Relaxed structures: Cu2ZnSiS4

In Cu2ZnSiS4, one Cu atom in 8 was replaced by Ni or Hg. All runs used one cell of 32 atoms, in which the atoms and the lattice relaxed.

Ni substituting for Cu in Cu2ZnSiS4 (Pmn21), 1 in 8, spin-polarized, relaxed in r2SCAN:
32
Lattice="0.0216 -6.3976 6.1129 -0.0042 6.4144 6.1305 -7.2992 0.0063 -6.1321" pbc="T T T"
Cu -5.459 1.111 -3.082
Zn -7.284 -2.21 -3.048
S -5.376 -1.051 -2.288
Cu -5.479 -1.098 -0.019
Cu -1.774 -1.113 -0.008
Si -7.28 2.132 0.029
Zn -3.647 2.236 0.037
S -7.231 4.172 0.726
S -5.57 -5.347 0.768
S -5.563 1.068 0.764
S -1.734 1.061 0.77
S -3.631 -2.042 0.952
Cu -5.452 1.11 3.033
Cu -1.844 1.108 3.041
Si -3.649 -2.106 3.101
Si -3.652 4.308 3.118
S -3.629 -4.122 3.81
S -5.384 -1.052 3.822
S -1.913 -1.056 3.825
S -3.649 2.288 3.823
S -1.919 5.355 3.845
S -7.285 2.076 4.009
S 0 2.052 4.019
Ni -5.414 -1.068 6.078
Cu -1.836 -1.086 6.102
Si 0.016 -4.283 6.156
Zn -3.654 2.243 6.165
S -0.008 -2.261 6.867
S -1.721 1.091 6.896
S -3.668 -2.04 7.08
Zn 0.002 -2.221 9.208
Cu -1.823 1.117 9.165

Ni substituting for Cu in Cu2ZnSiS4 (Pmn21), 1 in 8, spin-polarized, relaxed in PBEsol:
32
Lattice="0.0131 -6.3445 6.0754 -0.003 6.3534 6.0847 -7.2374 0.0048 -6.0861" pbc="T T T"
Cu -5.412 1.103 -3.068
Zn -7.226 -2.195 -3.022
S -5.345 -1.026 -2.257
S -7.236 2.031 -2.116
Si -7.219 -4.252 0.032
Cu -5.436 -1.101 -0.01
Cu -1.744 -1.112 0.002
Si -7.222 2.111 0.034
Zn -3.619 2.222 0.036
S -7.15 4.158 0.727
S -5.512 -5.343 0.77
S -5.504 1.039 0.769
S -1.73 1.038 0.774
S -3.595 -2.02 0.927
Cu -5.409 1.097 3.012
Cu -1.825 1.098 3.02
Si -3.625 -2.087 3.086
Si -3.624 4.265 3.094
S -3.606 -4.11 3.787
S -5.349 -1.023 3.824
S -1.887 -1.033 3.813
S -3.619 2.239 3.794
S -1.889 5.317 3.827
S -7.228 2.039 3.966
Ni -5.404 -1.075 6.038
Cu -1.838 -1.093 6.069
Zn -3.634 2.205 6.12
S -0.019 -2.223 6.822
S -1.722 1.057 6.859
S -3.673 -2 7.007
Zn 0.008 -2.198 9.15
Cu -1.815 1.099 9.103

Ni substituting for Cu in Cu2ZnSiS4 (Pmn21), 1 in 8, spin-polarized, relaxed in HSE06:
32
Lattice="0.0173 -6.4737 6.1495 -0.0002 6.4884 6.1648 -7.3495 0.0027 -6.1673" pbc="T T T"
Zn -7.338 -2.253 -3.057
Cu -5.494 1.123 -3.092
S -5.404 -1.082 -2.32
Cu -5.52 -1.115 -0.018
Cu -1.792 -1.123 -0.01
Si -7.334 2.149 0.033
Zn -3.672 2.269 0.043
S -7.295 4.171 0.738
S -5.617 -5.386 0.758
S -5.613 1.091 0.751
S -1.733 1.087 0.758
S -3.659 -2.074 0.977
Si -3.672 -2.132 3.119
Cu -5.486 1.125 3.054
Cu -1.858 1.12 3.062
Si -3.675 4.355 3.135
S -3.658 -4.139 3.835
S -5.411 -1.083 3.817
S -1.939 -1.084 3.833
S -3.672 2.344 3.847
S -1.942 5.401 3.847
S -7.336 2.102 4.052
S -0.001 2.083 4.062
Ni -5.461 -1.09 6.116
Cu -1.831 -1.103 6.14
Si 0.012 -4.335 6.195
Zn -3.672 2.283 6.206
S -0.003 -2.324 6.911
S -1.723 1.111 6.919
S -3.68 -2.079 7.142
Cu -1.838 1.13 9.222
Zn -0.002 -2.262 9.268

Hg substituting for Cu in Cu2ZnSiS4 (Pmn21), 1 in 8, relaxed in r2SCAN (doubtful: the result may have an error that comes from the set-up or the analysis):
32
Lattice="-0.0692 -6.5412 6.1468 -0.0377 6.5981 6.2061 -7.2306 -0.0468 -6.1122" pbc="T T T"
Cu -5.366 1.129 -2.884
Zn -7.235 -2.369 -2.811
S -5.321 -1.111 -2.271
S -7.251 2.079 -1.986
Cu -5.474 -1.185 0.028
Cu -1.623 -1.076 -0.036
Si -7.274 -4.344 0.134
Zn -3.625 2.311 0.091
S -5.51 1.01 0.806
S -1.688 1.118 0.815
S -3.541 -2.067 0.882
S -5.474 -5.104 1.015
Si -3.577 -2.194 3.038
Cu -5.414 1.139 3.095
Cu -1.822 1.127 3.093
Si -3.649 4.396 3.159
S -5.34 -1.138 3.594
S -3.578 -4.188 3.869
S -1.929 -1.072 3.862
S -3.633 2.364 3.88
S -1.898 5.458 3.876
S -7.256 2.06 4.193
Hg -6.236 -0.754 6.02
Cu -2.022 -1.162 6.143
Zn -3.57 2.382 6.22
Si -0.078 2.033 6.287
S -0.135 -2.259 6.873
S -1.825 0.971 6.965
S -3.824 -2.111 7.171
S -0.277 3.91 7.217
Zn -0.091 -2.303 9.235
Cu -1.871 1.113 9.269

Hg substituting for Cu in Cu2ZnSiS4 (Pmn21), 1 in 8, relaxed in PBEsol (doubtful: the result may have an error that comes from the set-up or the analysis):
32
Lattice="-0.0691 -6.4668 6.1078 -0.0355 6.5173 6.1607 -7.1933 -0.0446 -6.0714" pbc="T T T"
Cu -5.332 1.123 -2.861
Zn -7.197 -2.33 -2.783
S -5.3 -1.08 -2.234
S -7.212 2.041 -1.997
Cu -5.455 -1.177 0.036
Cu -1.632 -1.062 -0.047
Si -7.233 -4.312 0.126
Zn -3.599 2.284 0.091
S -5.467 0.988 0.809
S -1.69 1.082 0.817
S -3.527 -2.028 0.856
S -5.425 -5.06 1.021
Si -3.555 -2.176 3.018
Cu -5.387 1.124 3.069
Cu -1.811 1.111 3.071
Si -3.628 4.345 3.135
S -5.323 -1.115 3.59
S -3.552 -4.174 3.849
S -3.61 2.304 3.844
S -1.914 -1.046 3.856
S -1.871 5.407 3.853
S -7.213 2.016 4.132
Hg -6.201 -0.743 5.981
Cu -2.015 -1.162 6.11
Si -0.075 2.01 6.241
Zn -3.541 2.349 6.166
S -0.135 -2.219 6.823
S -1.822 0.947 6.93
S -3.828 -2.067 7.101
S -0.286 3.898 7.167
Zn -0.089 -2.28 9.167
Cu -1.85 1.101 9.202

Hg substituting for Cu in Cu2ZnSiS4 (Pmn21), 1 in 8, relaxed in HSE06 (doubtful: the result may have an error that comes from the set-up or the analysis):
32
Lattice="-0.0688 -6.6047 6.1786 -0.0355 6.6661 6.2425 -7.2758 -0.0501 -6.1478" pbc="T T T"
Cu -5.407 1.134 -2.897
Zn -7.285 -2.409 -2.842
S -5.348 -1.148 -2.299
S -7.3 2.11 -1.981
Cu -1.654 -1.085 -0.051
Cu -5.504 -1.203 0.036
Si -7.323 -4.393 0.132
Zn -3.646 2.34 0.097
S -5.555 1.036 0.795
S -1.685 1.14 0.802
S -3.561 -2.103 0.915
S -5.525 -5.169 0.993
S -3.772 4.465 1.05
Si -3.607 -2.213 3.062
Cu -1.834 1.138 3.113
Cu -5.447 1.161 3.113
Si -3.67 4.44 3.184
S -5.372 -1.155 3.615
S -3.612 -4.197 3.889
S -1.952 -1.104 3.866
S -3.654 2.42 3.907
S -1.921 5.502 3.879
S -7.304 2.091 4.235
Hg -6.207 -0.786 6.072
Cu -2.025 -1.171 6.18
Si -0.074 2.068 6.319
Zn -3.592 2.418 6.262
S -0.133 -2.314 6.918
S -1.818 1.006 6.983
S -0.254 3.958 7.231
Zn -0.092 -2.329 9.294
Cu -1.888 1.14 9.318
